Relaxed structures: Ni3Au5

In Ni3Au5, every Ni atom was replaced by Co, Pd or Pt. Each began in the structure of Ni3Au5, and the atoms and the lattice relaxed within its symmetry.

Pt3Au5 (P4mm), held on the lattice of Ni3Au5, relaxed in PBE (VASP):
{"group": "P4mm", "cell": {"a": 2.916, "c": 14.388}, "sites": [["Au", "1a", 0, 0, 0.2492], ["Au", "1a", 0, 0, 0.7527], ["Au", "1b", 0.5, 0.5, 0.121], ["Au", "1b", 0.5, 0.5, 0.377], ["Au", "1b", 0.5, 0.5, 0.6251], ["Pt", "1a", 0, 0, 0.501], ["Pt", "1a", 0, 0, 0.9963], ["Pt", "1b", 0.5, 0.5, 0.8776]]}
